Computed properties of MnCoPt2 (Pmmm)

This crystal was derived from MnCoNi2 (Pmmm; itself made from NiFe by substitution) by replacing Ni by Pt.

How was it computed?
Structure relaxed by PBEsol in the program VASP. Also run on that structure: all-electron LDA (FLEUR). Relaxed separately: the machine-learned potential MACE-MPA-0.

Computing times, on virtual CPUs of a shared server
Method | k-points | One run
PBEsol (VASP) | 9×9×8 | not given
LDA (FLEUR) | 9×9×8 | 14 min on 8 CPUs
MACE-MPA-0 | n/a | under 1 s on 1 CPU
One run is the wall time to compute the 8-atom cell from scratch, at fixed geometry with those k-points, plus any analysis of its bands, orbitals and charges, which differs between methods.

The density of states is a broadened average over interpolated bands, and can be 20% or more from the value at the Fermi level itself. The formation energy's elemental references include antiferromagnetic fcc Mn. Bulk MnCoPt2 was computed with one antiparallel order, which can lower its symmetry. At its relaxed geometry under PBEsol, the parallel order ends about 125 meV per magnetic atom higher, and no other order was tried.

Where are the atoms?
The crystal is orthorhombic (Pmmm). Its 8-atom cell in POSCAR format:
MnCoPt2
1.0
-2.7007 -3.6572 0
-2.7007 3.6572 0
0 0 -5.3962
Mn Co Pt
2 2 4
Direct
0 0 0.5
0.5 0.5 0.5
0 0 0
0.5 0.5 0
0.5 0 0.7539
0.5 0 0.2461
0 0.5 0.7539
0 0.5 0.2461

What is known of its stability?
At 0 K, MACE-MPA-0 finds a vibration that is very soft or unstable.

What does the calculation predict?
Property | Method and value
Formation energy (eV/atom) | PBEsol gives −0.216, MACE-MPA-0 gives −0.242
Volume per atom (Å³) | PBEsol gives 13.32, MACE-MPA-0 gives 14.14
Bulk modulus (GPa) | MACE-MPA-0 gives 205
Density of states within 0.4 eV of E_F (states/eV per atom) | PBEsol gives 1.01, LDA gives 1.12

It has no band gap in PBEsol, and the states at the Fermi level are mainly Co d and Pt d.